Monoclinic Hf4Pt2In5 from first principles

The starting structure is a calculated one, made by putting other elements into a structure from the Materials Project or the Crystallography Open Database and relaxing it with the learned potential PET-OMat.

r2SCAN: meta-GGA DFT (VASP), gave the structure
PBEsol: plane-wave DFT (VASP), relaxed for itself
PET-OMAD-S: machine-learned potential, relaxed for itself

Computing times, on virtual CPUs of a shared Intel Xeon server
Method | k-points | One run
r2SCAN (VASP) | 4×9×3 | not given
r2SCAN (GPAW) | 4×9×3 | 15 min on 8 CPUs
PBEsol (VASP) | 4×9×3 | not given
MS-B86bl (VASP) | 4×9×3 | not given
PET-OMAD-S | n/a | under 1 s on 1 CPU
One run is the wall time to compute the 11-atom cell from scratch, at fixed geometry with those k-points, plus any analysis of its bands, orbitals and charges, which differs between methods.

A machine-learned potential finds that this structure, once disturbed, distorts and gains at least 7 meV per atom. The density of states is a broadened average over interpolated bands, and can be 20% or more from the value at the Fermi level itself.

Property | Method and value
Formation energy (eV/atom) | r2SCAN gives −0.568, PBEsol gives −0.516, PET-OMAD-S gives −0.515
Volume per atom (Å³) | r2SCAN gives 21.01, PBEsol gives 20.52, PET-OMAD-S gives 20.51
Bulk modulus (GPa) | PET-OMAD-S gives 97
Density of states within 0.4 eV of E_F (states/eV per atom) | r2SCAN gives 0.44, PBEsol gives 0.50

It has no band gap in r2SCAN.

At 0 K, PET-OMAD-S finds it unstable, with imaginary vibration in a supercell of 44 atoms (down to 28i cm⁻¹).

The crystal is monoclinic (P2/m). Its primitive cell in extended XYZ format, in Å:
11
Lattice="7.5568 0 0.0109 0 3.305 0 -0.6193 0 9.2517" pbc="T T T"
In 0 1.652 0
In 0.049 1.652 3.054
In 6.888 1.652 6.209
In 2.075 1.652 7.991
In 4.863 1.652 1.272
Hf 1.782 0 5.264
Hf 5.155 0 3.999
Hf 2.228 0 1.33
Hf 4.71 0 7.933
Pt 2.934 1.652 3.366
Pt 4.003 1.652 5.896